Crystal record: GdMn4Al8 (I4/mmm)

The starting structure is that of ScMn4Al8 (I4/mmm), with Sc replaced by Gd.

Method
VASP relaxed the atoms and the lattice in PBE+U, with PBE PAW potentials (Al, Mn_pv, Gd), a 520 eV cutoff, Gaussian smearing of 0.1 eV, U = 6 eV on Gd f and 5×3×3 k-points along the computed cell's own vectors. The spins are collinear and spin–orbit coupling is left out, so no moment has an orbital part. An atom's moment is the part within a sphere round it, so the atoms' moments needn't add up to the cell's. In a test, such moments on V to Ni lay typically 0.2 to 0.4 μB from measured ordered moments. In a test, a search of spin orders like the one below ended with antiparallel spins for three in four known antiferromagnets, and with parallel ones for seven in eight ferromagnets.

Computing times, on virtual CPUs of a shared server
Method | k-points | Work | Runs | Total CPU time
PBE+U (VASP) | 5×3×3 | 1 cell of 26 atoms, relaxed | 10 | 11 h
A total includes any relaxation, mostly from another method's geometry, and further runs for band edges, spin states, other properties or references, whose cells and meshes can differ.

The PBE+U formation energy is against the pure elements, each relaxed by the same method, and has no fitted corrections. In a test on known compounds, such values lay typically 0.05 eV per atom from measured enthalpies, and over 0.18 in one case of ten. It doesn't show whether the crystal is stable against other compounds.

Structure
The crystal is tetragonal (I4/mmm). Its 26-atom cell in fractional coordinates:
a, b, c = 5.047, 8.861, 8.861 Å; α, β, γ = 90°, 90°, 90°
Al 0 0.6593 0
Al 0 0 0.6593
Al 0 0 0.3407
Al 0 0.3407 0
Al 0.5 0.2203 0
Al 0 0.5 0.7203
Al 0.5 0 0.7797
Al 0 0.2797 0.5
Al 0.5 0.1593 0.5
Al 0.5 0.5 0.1593
Al 0.5 0.5 0.8407
Al 0.5 0.8407 0.5
Al 0 0.7203 0.5
Al 0.5 0 0.2203
Al 0 0.5 0.2797
Al 0.5 0.7797 0
Mn 0.75 0.25 0.25
Mn 0.25 0.25 0.75
Mn 0.75 0.25 0.75
Mn 0.75 0.75 0.75
Mn 0.25 0.75 0.75
Mn 0.75 0.75 0.25
Mn 0.25 0.75 0.25
Mn 0.25 0.25 0.25
Gd 0 0 0
Gd 0.5 0.5 0.5

Spin moments in μB, in the same order of atoms:
PBE+U: 0.00 0.00 0.00 0.00 0.00 0.00 0.00 0.00 0.00 0.00 0.00 0.00 0.00 0.00 0.00 0.00 1.88 1.88 −1.88 1.88 −1.88 −1.88 1.88 −1.88 6.92 −6.92

Results
Property | Method and value
Net spin moment of the 26-atom cell | PBE+U gives 0.00 μB
Formation energy | PBE+U gives −0.336 eV/atom
Volume | PBE+U gives 15.24 Å³ per atom

In PBE+U the state given has antiparallel spins that cancel, and no gap or one of under 0.1 eV. Its spins started with sizes of 4 μB on Mn and 7 μB on Gd. The cell was doubled to hold this order. The crystal was first relaxed from a start with the spin of Gd opposed to those of the 3d metals, and two other patterns of signs were then tried at that geometry. The lower lay 8 meV per atom of Gd or Mn below the first state, so it was relaxed in its turn and is the one given. The first had antiparallel spins that don't cancel, with a net moment of 2.31 μB for this cell. So small a difference leaves the true order open. The relaxation kept the symmetry of the atoms and their starting spins. Any distortions of under 0.02 Å were then averaged out.